Computed properties of ScZr2CN2 (P3m1)

The starting structure is that of ZrN (Fm-3m), with 1/3 of the N replaced by C and 1/3 of the Zr replaced by Sc in one ordered arrangement.

How was it computed?
Quantum ESPRESSO relaxed the cell in PBEsol, with PseudoDojo 0.4.1 norm-conserving PBEsol pseudopotentials, cutoffs of 80 Ry for the orbitals and 320 Ry for the density, and Gaussian smearing of 0.1 eV. A copy was also relaxed with the machine-learned potential PET-MAD-S 1.6.

Computing times, on virtual CPUs of a shared server
Method | k-points | One run
PBEsol (Quantum ESPRESSO) | 14×14×5 | 2.1 min on 8 CPUs
r2SCAN (VASP) | 14×14×5 | not given
PET-MAD-S 1.6 | n/a | under 1 s on 1 CPU
One run is the wall time to compute the 6-atom cell from scratch, at fixed geometry with those k-points, plus any analysis of its bands, orbitals and charges, which differs between methods.

The density of states is a broadened average over interpolated bands, and can be 20% or more from the value at the Fermi level itself. The formation energy's elemental references include diamond-cubic C.

Where are the atoms?
The crystal is trigonal (P3m1). Its primitive cell in JSON:
{"lattice_angstrom": [[1.6198, -2.8056, 0.0], [-3.2396, 0.0, 0.0], [0.0, 0.0, -7.9065]], "species": ["C", "N", "N", "Sc", "Zr", "Zr"], "fractional": [[0.3333, 0.6667, 0.6653], [0.0, 0.0, 0.0068], [0.6667, 0.3333, 0.3268], [0.6667, 0.3333, 0.8329], [0.3333, 0.6667, 0.1628], [0.0, 0.0, 0.5055]]}

What does the calculation predict?
Property | Method and value
Formation energy (eV/atom) | PBEsol gives −1.638, PET-MAD-S 1.6 gives −1.707
Bulk modulus (GPa) | PET-MAD-S 1.6 gives 201
Density of states within 0.4 eV of E_F (states/eV per atom) | PBEsol gives 0.20

What is known of its stability?
At 0 K, PET-MAD-S 1.6 finds no imaginary vibration in a supercell of 24 atoms.